Computed properties of GePb3C3Sn (Pm)

GePb3C3Sn was derived from GeSi3C3Sn (Pm; itself made from SiC by substitution) by replacing Si by Pb.

How was it computed?
Structure relaxed by PBEsol in the program VASP. Relaxed separately: the machine-learned potential PET-MAD-S 1.6.

Computing times, on virtual CPUs of a shared server
Method | k-points | One run
PBEsol (VASP) | 6×11×6 | not given
MS2 (GPAW) | 6×11×6 | 6.1 min on 8 CPUs
PET-MAD-S 1.6 | n/a | under 1 s on 1 CPU
One run is the wall time to compute the 8-atom cell from scratch, at fixed geometry with those k-points, plus any analysis of its bands, orbitals and charges, which differs between methods.

The density of states is a broadened average over interpolated bands, and can be 20% or more from the value at the Fermi level itself. The formation energy's elemental references include diamond-cubic C.

Where are the atoms?
Monoclinic, Pm (No. 6), with a = 6.829 Å, b = 3.771 Å, c = 6.863 Å, β = 109.4°
C 1b (0.987, 1/2, 0.503), 1b (0.503, 1/2, 0.002), 1a (0.513, 0, 0.502)
Pb 1b (0.377, 1/2, 0.628), 1a (0.405, 0, 0.142), 1b (0.852, 1/2, 0.150)
Ge 1a (0.005, 0, 0.983)
Sn 1a (0.857, 0, 0.590)

What is known of its stability?
At 0 K, PET-MAD-S 1.6 finds no imaginary vibration in a supercell of 64 atoms. In PBEsol it is unstable against its elements.

What does the calculation predict?
Method | Formation energy (eV/atom) | Volume per atom (Å³) | Bulk modulus (GPa) | Density of states at E_F (states/eV per atom)
PBEsol | 1.182 | 20.84 | n/a | 0.19
PET-MAD-S 1.6 | 1.130 | 21.27 | 69 | n/a

It has no band gap in PBEsol.